Relaxed structures: Cu4ICl3

Biaxial strain was applied to Cu4ICl3 in the (111) plane. Positive strain is tensile. Indices refer to the conventional cell of the ordered crystal (P-43m). The atoms and the rest of the lattice relaxed, so that the only stress is the imposed one.

Cu4ICl3 (P-43m), relaxed in PBEsol (GPAW):
{"group": "P-43m", "cell": {"a": 5.479}, "sites": [["Cl", "3d", 0, 0, 0.5], ["Cu", "4e", 0.2294, 0.2294, 0.2294], ["I", "1b", 0.5, 0.5, 0.5]]}

Cu4ICl3 (P-43m), relaxed in optB88-vdW (VASP):
{"group": "P-43m", "cell": {"a": 5.573}, "sites": [["Cl", "3d", 0, 0, 0.5], ["Cu", "4e", 0.2324, 0.2324, 0.2324], ["I", "1b", 0.5, 0.5, 0.5]]}

Cu4ICl3 (P-43m), relaxed in LDA (CP2K):
{"group": "P-43m", "cell": {"a": 5.413}, "sites": [["Cl", "3d", 0, 0, 0.5], ["Cu", "4e", 0.2266, 0.2266, 0.2266], ["I", "1b", 0.5, 0.5, 0.5]]}

Cu4ICl3 (P-43m), -1% biaxial strain in the (111) plane, relaxed in r2SCAN (VASP):
{"group": "R3m", "cell": {"a": 7.742, "c": 9.681}, "sites": [["Cl", "9b", 0.0004, 0.5002, 0.998], ["Cu", "3a", 0, 0, 0.7331], ["Cu", "9b", 0.1786, 0.3572, 0.0918], ["I", "3a", 0, 0, 0.9974]]}

Cu4ICl3 (P-43m), -1% biaxial strain in the (111) plane, relaxed in PBEsol (GPAW):
{"group": "R3m", "cell": {"a": 7.671, "c": 9.598}, "sites": [["Cl", "9b", 0.1667, 0.3334, 0.8312], ["Cu", "3a", 0, 0, 0.2317], ["Cu", "9b", 0.1807, 0.3614, 0.5922], ["I", "3a", 0, 0, 0.4981]]}

Cu4ICl3 (P-43m), -1% biaxial strain in the (111) plane, relaxed in optB88-vdW (VASP):
{"group": "R3m", "cell": {"a": 7.802, "c": 9.764}, "sites": [["Cl", "9b", 0.0001, 0.5, 0.9978], ["Cu", "3a", 0, 0, 0.7342], ["Cu", "9b", 0.1786, 0.3572, 0.0915], ["I", "3a", 0, 0, 0.9978]]}

Cu4ICl3 (P-43m), -2% biaxial strain in the (111) plane, relaxed in r2SCAN (VASP):
{"group": "R3m", "cell": {"a": 7.664, "c": 9.788}, "sites": [["Cl", "9b", 0.1669, 0.3339, 0.3287], ["Cu", "3a", 0, 0, 0.7374], ["Cu", "9b", 0.1799, 0.3599, 0.0932], ["I", "3a", 0, 0, 0.997]]}

Cu4ICl3 (P-43m), -2% biaxial strain in the (111) plane, relaxed in PBEsol (GPAW):
{"group": "R3m", "cell": {"a": 7.593, "c": 9.712}, "sites": [["Cl", "9b", 0.167, 0.3341, 0.8286], ["Cu", "3a", 0, 0, 0.2357], ["Cu", "9b", 0.1817, 0.3633, 0.5937], ["I", "3a", 0, 0, 0.4974]]}

Cu4ICl3 (P-43m), -2% biaxial strain in the (111) plane, relaxed in optB88-vdW (VASP):
{"group": "R3m", "cell": {"a": 7.724, "c": 9.88}, "sites": [["Cl", "9b", 0.0003, 0.5001, 0.9955], ["Cu", "3a", 0, 0, 0.7361], ["Cu", "9b", 0.1788, 0.3576, 0.094], ["I", "3a", 0, 0, 0.9955]]}

Cu4ICl3 (P-43m), -3% biaxial strain in the (111) plane, relaxed in r2SCAN (VASP) (doubtful):
{"group": "R3m", "cell": {"a": 7.586, "c": 9.902}, "sites": [["Cl", "9b", 0.1679, 0.3358, 0.3257], ["Cu", "3a", 0, 0, 0.7437], ["Cu", "9b", 0.182, 0.3639, 0.0939], ["I", "3a", 0, 0, 0.9977]]}

Cu4ICl3 (P-43m), -3% biaxial strain in the (111) plane, relaxed in PBEsol (GPAW):
{"group": "R3m", "cell": {"a": 7.516, "c": 9.802}, "sites": [["Cl", "9b", 0.1738, 0.3476, 0.8216], ["Cu", "3a", 0, 0, 0.2592], ["Cu", "9b", 0.1943, 0.3885, 0.5877], ["I", "3a", 0, 0, 0.5127]]}

Cu4ICl3 (P-43m), -3% biaxial strain in the (111) plane, relaxed in optB88-vdW (VASP):
{"group": "R3m", "cell": {"a": 7.645, "c": 10.001}, "sites": [["Cl", "9b", 0.1673, 0.3347, 0.8257], ["Cu", "3a", 0, 0, 0.242], ["Cu", "9b", 0.1805, 0.3609, 0.595], ["I", "3a", 0, 0, 0.4958]]}

Cu4ICl3 (P-43m), -3% biaxial strain in the (111) plane, relaxed in LDA (CP2K):
{"group": "R3m", "cell": {"a": 7.426, "c": 9.669}, "sites": [["Cl", "9b", 0.1785, 0.357, 0.8188], ["Cu", "3a", 0, 0, 0.2675], ["Cu", "9b", 0.2063, 0.4126, 0.5844], ["I", "3a", 0, 0, 0.5229]]}

Cu4ICl3 (P-43m), -3% biaxial strain in the (111) plane, other dimensions held, relaxed in r2SCAN (VASP):
{"group": "R3m", "cell": {"a": 7.586, "c": 9.578}, "sites": [["Cl", "9b", 0.1693, 0.3386, 0.3276], ["Cu", "3a", 0, 0, 0.7446], ["Cu", "9b", 0.1846, 0.3693, 0.0894], ["I", "3a", 0, 0, 0.0045]]}

Cu4ICl3 (P-43m), -3% biaxial strain in the (111) plane, other dimensions held, relaxed in PBEsol (GPAW):
{"group": "R3m", "cell": {"a": 7.516, "c": 9.49}, "sites": [["Cl", "9b", 0.1803, 0.3607, 0.8205], ["Cu", "3a", 0, 0, 0.2744], ["Cu", "9b", 0.2061, 0.4123, 0.5773], ["I", "3a", 0, 0, 0.5323]]}

Cu4ICl3 (P-43m), -3% biaxial strain in the (111) plane, other dimensions held, relaxed in optB88-vdW (VASP):
{"group": "R3m", "cell": {"a": 7.645, "c": 9.652}, "sites": [["Cl", "9b", 0.171, 0.3419, 0.8264], ["Cu", "3a", 0, 0, 0.2507], ["Cu", "9b", 0.1867, 0.3734, 0.5869], ["I", "3a", 0, 0, 0.5094]]}
